Relaxed structures: Ta6Nb

The outermost plane of Ta on both faces of a (100) film of Ta6Nb was replaced by V, Zr or Hf. The film has 14 atoms in its cell. They relaxed, at the in-plane lattice that an earlier step gave it.

A (100) film of Ta6Nb, about 10 Å thick ({210} on the underlying cubic axes), relaxed in PBEsol:
14
Lattice="3.2784 0 0 0 7.3358 0 0 0 22.4877" pbc="T T F"
Ta 1.639 2.162 6.775
Ta 0 0.016 7.238
Ta 1.639 5.2 7.956
Nb 0 2.943 8.69
Ta 1.639 0.732 9.411
Ta 0 5.891 10.138
Ta 1.639 3.678 10.836
Ta 0 1.438 11.651
Ta 1.639 6.561 12.349
Ta 0 4.384 13.077
Nb 1.639 2.173 13.798
Ta 0 7.252 14.532
Ta 1.639 5.1 15.25
Ta 0 2.954 15.712

A (100) film of Ta6Nb, about 10 Å thick ({210} on the underlying cubic axes), relaxed in r2SCAN+D3(BJ)-ATM:
14
Lattice="3.2784 0 0 0 7.3358 0 0 0 22.4877" pbc="T T F"
Ta 1.639 2.147 6.725
Ta 0 7.329 7.192
Ta 1.639 5.179 7.919
Nb 0 2.935 8.654
Ta 1.639 0.728 9.39
Ta 0 5.885 10.131
Ta 1.639 3.675 10.831
Ta 0 1.441 11.657
Ta 1.639 6.567 12.356
Ta 0 4.389 13.097
Nb 1.639 2.181 13.833
Ta 0 7.273 14.569
Ta 1.639 5.123 15.296
Ta 0 2.969 15.762

A (100) film of Ta6Nb, about 10 Å thick ({210} on the underlying cubic axes), with V for the outermost Ta, relaxed in PBEsol:
14
Lattice="3.2784 0 0 0 7.3358 0 0 0 21.9369" pbc="T T F"
V 1.639 2.083 6.646
Ta 0 0.069 7.015
Ta 1.639 5.212 7.689
Nb 0 2.925 8.376
Ta 1.639 0.735 9.185
Ta 0 5.884 9.858
Ta 1.639 3.673 10.537
Ta 0 1.443 11.4
Ta 1.639 6.568 12.079
Ta 0 4.381 12.752
Nb 1.639 2.191 13.561
Ta 0 7.239 14.248
Ta 1.639 5.047 14.922
V 0 3.033 15.291

A (100) film of Ta6Nb, about 10 Å thick ({210} on the underlying cubic axes), with Zr for the outermost Ta, relaxed in PBEsol:
14
Lattice="3.2784 0 0 0 7.3358 0 0 0 21.9369" pbc="T T F"
Zr 1.639 2.205 6.301
Ta 0 7.284 6.996
Ta 1.639 5.175 7.723
Nb 0 2.957 8.408
Ta 1.639 0.742 9.108
Ta 0 5.901 9.867
Ta 1.639 3.675 10.562
Ta 0 1.441 11.375
Ta 1.639 6.551 12.07
Ta 0 4.374 12.829
Nb 1.639 2.16 13.529
Ta 0 7.277 14.214
Ta 1.639 5.168 14.941
Zr 0 2.911 15.636

A (100) film of Ta6Nb, about 10 Å thick ({210} on the underlying cubic axes), with Hf for the outermost Ta, relaxed in PBEsol:
14
Lattice="3.2784 0 0 0 7.3358 0 0 0 21.9369" pbc="T T F"
Hf 1.639 2.196 6.322
Ta 0 7.278 6.992
Ta 1.639 5.154 7.717
Nb 0 2.956 8.416
Ta 1.639 0.738 9.103
Ta 0 5.899 9.863
Ta 1.639 3.68 10.571
Ta 0 1.436 11.366
Ta 1.639 6.553 12.074
Ta 0 4.378 12.834
Nb 1.639 2.16 13.521
Ta 0 7.298 14.22
Ta 1.639 5.174 14.945
Hf 0 2.92 15.615

A (100) film of Ta6Nb, about 10 Å thick ({210} on the underlying cubic axes), with Hf for the outermost Ta, relaxed in r2SCAN+D3(BJ)-ATM:
14
Lattice="3.2784 0 0 0 7.3358 0 0 0 21.9369" pbc="T T F"
Hf 1.639 2.19 6.254
Ta 0 7.268 6.941
Ta 1.639 5.141 7.685
Nb 0 2.964 8.384
Ta 1.639 0.746 9.082
Ta 0 5.905 9.854
Ta 1.639 3.682 10.565
Ta 0 1.434 11.372
Ta 1.639 6.547 12.083
Ta 0 4.37 12.855
Nb 1.639 2.152 13.553
Ta 0 7.31 14.252
Ta 1.639 5.184 14.996
Hf 0 2.926 15.683
